Relaxed structures: Cd7ZnS7Te

One point defect at a time was put into Cd7ZnS7Te: S vacancy (site 6 of 7); Cd vacancy (site 6 of 7); S interstitial. The perfect cell has 48 atoms. Its lattice was held, and the atoms relaxed.

Cd7ZnS7Te (R3m), relaxed in r2SCAN:
{"group": "R3m", "cell": {"a": 4.164, "c": 82.214}, "sites": [["Cd", "3a", 0, 0, 0.1226], ["Cd", "3a", 0, 0, 0.2497], ["Cd", "3a", 0, 0, 0.3734], ["Cd", "3a", 0, 0, 0.5064], ["Cd", "3a", 0, 0, 0.6243], ["Cd", "3a", 0, 0, 0.7479], ["Cd", "3a", 0, 0, 0.9988], ["S", "3a", 0, 0, 0.0297], ["S", "3a", 0, 0, 0.2806], ["S", "3a", 0, 0, 0.4043], ["S", "3a", 0, 0, 0.5371], ["S", "3a", 0, 0, 0.6552], ["S", "3a", 0, 0, 0.7789], ["S", "3a", 0, 0, 0.9062], ["Te", "3a", 0, 0, 0.1569], ["Zn", "3a", 0, 0, 0.8779]]}

Cd7ZnS7Te (R3m), relaxed in PBEsol:
{"group": "R3m", "cell": {"a": 4.125, "c": 81.572}, "sites": [["Cd", "3a", 0, 0, 0.1224], ["Cd", "3a", 0, 0, 0.2498], ["Cd", "3a", 0, 0, 0.3733], ["Cd", "3a", 0, 0, 0.5065], ["Cd", "3a", 0, 0, 0.6244], ["Cd", "3a", 0, 0, 0.7478], ["Cd", "3a", 0, 0, 0.9989], ["S", "3a", 0, 0, 0.0298], ["S", "3a", 0, 0, 0.2807], ["S", "3a", 0, 0, 0.4043], ["S", "3a", 0, 0, 0.5371], ["S", "3a", 0, 0, 0.6552], ["S", "3a", 0, 0, 0.7788], ["S", "3a", 0, 0, 0.9063], ["Te", "3a", 0, 0, 0.1568], ["Zn", "3a", 0, 0, 0.8779]]}

A neutral S vacancy (site 6 of 7) in Cd7ZnS7Te (R3m), 48-atom cell, relaxed in r2SCAN:
47
Lattice="-6.2465 -3.6064 0 6.2465 -3.6064 0 2.0822 1.2021 27.4048" pbc="T T T"
S -2.145 -3.662 2.296
S 2.003 -3.633 2.296
S -0.075 -0.044 2.387
Cd -0.065 -4.83 3.224
Cd -2.179 -1.258 3.2
Cd 2.031 -1.247 3.224
S -0.029 -4.821 5.776
S -2.121 -1.225 5.76
S 2.057 -1.221 5.776
Cd -4.195 -2.422 6.666
Cd -0.033 -2.414 6.658
Cd 4.14 -2.428 6.658
S -4.158 -2.401 9.22
S 0.007 -2.394 9.215
S 4.177 -2.403 9.215
Cd -2.072 -3.603 10.109
Cd 2.09 -3.599 10.109
Cd 0.009 0.005 10.133
Te -1.993 -3.556 12.943
Te 2.171 -3.555 12.943
Te 0.099 0.057 12.969
Cd 0.091 -4.739 14.314
Cd 2.188 -1.158 14.314
Cd -1.99 -1.149 14.298
S -1.97 -1.138 16.84
S 0.121 -4.712 16.855
S 2.227 -1.145 16.855
Zn -4.085 -2.358 17.485
Zn 4.357 -2.372 17.521
Zn 0.125 -2.254 17.521
S -4.084 -2.358 19.81
S 4.398 -2.387 19.867
S 0.131 -2.211 19.867
Cd -1.946 -3.527 20.529
Cd 2.219 -3.528 20.529
Cd 0.192 0.111 21.132
S -2.11 -3.752 23.076
S 1.942 -3.557 23.076
Cd 6.267 -1.688 23.621
Cd 1.672 -0.941 23.621
Cd -2.533 -1.463 23.987
S 6.16 -1.325 26.217
S 1.933 -1.215 26.217
S -2.185 -1.262 26.439
Cd -0.056 -2.529 27.131
Cd 4.028 -2.39 27.131
Cd 1.931 1.115 27.267

A neutral S vacancy (site 6 of 7) in Cd7ZnS7Te (R3m), 48-atom cell, relaxed in PBEsol:
47
Lattice="-6.187 -3.572 0 6.187 -3.572 0 2.0623 1.1907 27.1906" pbc="T T T"
S -2.128 -3.629 2.275
S 1.98 -3.6 2.275
S -0.078 -0.045 2.367
Cd -0.067 -4.786 3.193
Cd -2.162 -1.248 3.169
Cd 2.009 -1.237 3.193
S -0.029 -4.776 5.728
S -2.101 -1.213 5.711
S 2.037 -1.209 5.728
Cd -4.155 -2.399 6.603
Cd -0.033 -2.391 6.595
Cd 4.1 -2.405 6.595
S -4.118 -2.377 9.145
S 0.008 -2.37 9.139
S 4.139 -2.38 9.139
Cd -2.051 -3.568 10.01
Cd 2.071 -3.564 10.01
Cd 0.011 0.006 10.036
Te -1.972 -3.52 12.834
Te 2.153 -3.519 12.834
Te 0.103 0.059 12.862
Cd 0.093 -4.69 14.216
Cd -1.967 -1.136 14.199
Cd 2.172 -1.146 14.216
S 0.123 -4.663 16.726
S -1.95 -1.126 16.71
S 2.21 -1.134 16.726
Zn -4.035 -2.329 17.35
Zn 4.309 -2.342 17.39
Zn 0.126 -2.241 17.39
S 4.362 -2.363 19.722
S -4.042 -2.333 19.662
S 0.135 -2.185 19.722
Cd -1.924 -3.489 20.386
Cd 2.203 -3.494 20.386
Cd 0.196 0.113 20.98
S -2.09 -3.727 22.902
S 1.914 -3.518 22.902
Cd 6.212 -1.681 23.438
Cd 1.651 -0.924 23.438
Cd -2.521 -1.456 23.812
S 6.096 -1.316 26.006
S 1.909 -1.206 26.006
S -2.171 -1.253 26.242
Cd -0.059 -2.509 26.918
Cd 3.984 -2.369 26.918
Cd 1.905 1.1 27.054

A neutral Cd vacancy (site 6 of 7) in Cd7ZnS7Te (R3m), 48-atom cell, relaxed in r2SCAN:
47
Lattice="-6.2465 -3.6064 0 6.2465 -3.6064 0 2.0822 1.2021 27.4048" pbc="T T T"
S -2.083 -3.607 2.414
S 2.081 -3.606 2.414
S 0 0 2.414
Cd 0 -4.809 3.224
Cd -2.083 -1.202 3.222
Cd 2.082 -1.202 3.224
S -0.001 -4.809 5.811
S -2.083 -1.203 5.81
S 2.082 -1.203 5.811
Cd -4.165 -2.405 6.621
Cd -0.001 -2.404 6.621
Cd 4.164 -2.405 6.621
S -4.165 -2.405 9.208
S -0.001 -2.404 9.208
S 4.164 -2.405 9.208
Cd -2.083 -3.607 10.032
Cd 2.081 -3.607 10.032
Cd -0.001 0 10.035
Te -2.082 -3.606 12.903
Te 2.083 -3.606 12.903
Te 0 0 12.906
Cd 0 -4.807 14.353
Cd -2.083 -1.203 14.353
Cd 2.084 -1.203 14.353
S 0 -4.806 16.811
S -2.084 -1.203 16.811
S 2.084 -1.203 16.811
Zn -4.175 -2.411 17.56
Zn 0 -2.391 17.56
Zn 4.176 -2.411 17.56
S -4.219 -2.436 19.811
S 4.22 -2.436 19.811
S 0.001 -2.34 19.811
Cd -2.082 -3.606 20.518
Cd 2.083 -3.606 20.518
S 0 0 22.92
S -2.082 -3.606 23.089
S 2.083 -3.606 23.089
Cd 0 -4.891 23.829
Cd -2.01 -1.16 23.829
Cd 2.011 -1.161 23.829
S 0 -4.809 26.426
S -2.081 -1.202 26.426
S 2.082 -1.202 26.426
Cd -4.165 -2.405 27.231
Cd 0 -2.403 27.23
Cd 4.165 -2.405 27.23

A neutral Cd vacancy (site 6 of 7) in Cd7ZnS7Te (R3m), 48-atom cell, relaxed in PBEsol:
47
Lattice="-6.187 -3.572 0 6.187 -3.572 0 2.0623 1.1907 27.1906" pbc="T T T"
S -2.063 -3.574 2.388
S 2.061 -3.572 2.388
S 0 0 2.388
Cd -0.001 -4.763 3.201
Cd -2.063 -1.191 3.196
Cd 2.062 -1.191 3.201
S -0.001 -4.763 5.763
S -2.063 -1.191 5.76
S 2.062 -1.191 5.763
Cd -4.125 -2.382 6.575
Cd -0.001 -2.381 6.575
Cd 4.124 -2.383 6.575
S -4.126 -2.382 9.138
S -0.001 -2.381 9.138
S 4.125 -2.382 9.138
Cd -2.063 -3.573 9.961
Cd 2.062 -3.572 9.961
Cd -0.001 0 9.966
Te -2.062 -3.572 12.803
Te 2.063 -3.572 12.803
Te 0 0 12.808
Cd 0 -4.76 14.25
Cd -2.064 -1.192 14.25
Cd 2.065 -1.192 14.25
S 0 -4.76 16.69
S -2.064 -1.192 16.69
S 2.065 -1.192 16.69
Zn -4.127 -2.383 17.426
Zn 0.001 -2.377 17.426
Zn 4.129 -2.383 17.426
S -4.197 -2.423 19.673
S 4.199 -2.424 19.673
S 0.001 -2.296 19.673
Cd -2.061 -3.572 20.352
Cd 2.063 -3.571 20.352
S 0.001 0 22.687
S -2.062 -3.572 22.904
S 2.063 -3.572 22.904
Cd 0 -4.856 23.635
Cd -1.981 -1.144 23.635
Cd 1.982 -1.144 23.635
S 0 -4.765 26.207
S -2.06 -1.189 26.207
S 2.06 -1.189 26.207
Cd -4.124 -2.381 27.014
Cd 0 -2.382 27.014
Cd 4.124 -2.381 27.014

A neutral S interstitial in Cd7ZnS7Te (R3m), 48-atom cell, relaxed in r2SCAN (doubtful: the cell, or its vacuum, may be too small for this result):
49
Lattice="-6.2465 -3.6064 0 6.2465 -3.6064 0 2.0822 1.2021 27.4048" pbc="T T T"
S -2.391 -3.432 2.402
S 1.778 -3.426 2.404
S 5.956 -3.439 2.389
Cd -0.309 -4.64 3.205
Cd 3.865 -4.626 3.206
Cd 1.777 -1.026 3.253
S -0.517 -4.547 5.722
S 3.679 -4.492 5.723
S 1.555 -0.898 5.774
Cd 1.603 -5.676 6.553
Cd -0.529 -2.157 6.554
Cd 3.633 -2.098 6.586
S 1.394 -5.488 9.058
S -0.796 -2.07 9.059
S 3.399 -1.962 9.123
Cd 5.461 -3.153 9.733
Cd -2.862 -3.173 10.131
Cd 1.317 -3.148 10.133
Te 0.926 -0.534 11.704
Te -1.441 -3.987 12.839
Te 2.732 -3.971 12.839
S 0.64 -0.369 14.083
Cd 0.669 -5.007 14.343
Cd -1.575 -1.683 14.343
Cd 2.885 -1.665 14.397
S 0.42 -5.025 16.872
S -1.684 -1.458 16.872
S 2.543 -1.468 16.906
Zn -3.75 -2.64 17.476
Zn 0.411 -2.645 17.476
Zn 4.585 -2.647 17.492
S -3.839 -2.598 19.789
S 0.33 -2.589 19.79
S 4.51 -2.604 19.804
Cd -1.755 -3.796 20.591
Cd 2.41 -3.795 20.59
Cd 0.337 -0.194 20.621
S -1.968 -3.672 23.113
S 2.196 -3.674 23.111
S 0.118 -0.067 23.134
Cd 0.111 -4.868 23.944
Cd -1.973 -1.267 23.941
Cd 2.199 -1.272 23.946
S -0.093 -4.754 26.463
S 4.071 -4.75 26.459
S 1.987 -1.153 26.463
Cd 1.99 -5.958 27.277
Cd -0.102 -2.349 27.288
Cd 4.068 -2.345 27.29

A neutral S interstitial in Cd7ZnS7Te (R3m), 48-atom cell, relaxed in PBEsol (doubtful: the cell, or its vacuum, may be too small for this result):
49
Lattice="-6.187 -3.572 0 6.187 -3.572 0 2.0623 1.1907 27.1906" pbc="T T T"
S -2.368 -3.4 2.389
S 1.761 -3.394 2.39
S 5.899 -3.406 2.375
Cd -0.305 -4.596 3.189
Cd 3.828 -4.582 3.191
Cd 1.76 -1.017 3.235
S -0.507 -4.505 5.687
S 3.648 -4.453 5.688
S 1.545 -0.892 5.736
Cd 1.591 -5.627 6.516
Cd -0.519 -2.137 6.516
Cd 3.604 -2.081 6.545
S 1.387 -5.449 9.002
S -0.775 -2.049 9.003
S 3.365 -1.943 9.061
Cd 5.406 -3.121 9.675
Cd -2.82 -3.144 10.068
Cd 1.312 -3.13 10.069
Te 0.934 -0.539 11.603
Te -1.426 -3.947 12.71
Te 2.706 -3.936 12.71
S 0.626 -0.361 13.981
Cd 0.665 -4.956 14.222
Cd -1.562 -1.669 14.222
Cd 2.852 -1.646 14.266
S 0.414 -4.976 16.729
S -1.671 -1.443 16.729
S 2.515 -1.452 16.757
Zn -3.718 -2.618 17.322
Zn 0.408 -2.615 17.322
Zn 4.544 -2.623 17.337
S -3.809 -2.57 19.627
S 0.321 -2.56 19.628
S 4.46 -2.575 19.641
Cd -1.744 -3.756 20.429
Cd 2.381 -3.755 20.427
Cd 0.326 -0.188 20.46
S -1.952 -3.636 22.93
S 2.173 -3.637 22.929
S 0.114 -0.064 22.953
Cd 0.108 -4.82 23.759
Cd -1.957 -1.254 23.756
Cd 2.176 -1.258 23.76
S -0.093 -4.708 26.258
S 4.031 -4.704 26.254
S 1.967 -1.141 26.257
Cd 1.969 -5.9 27.069
Cd -0.102 -2.325 27.08
Cd 4.028 -2.322 27.082
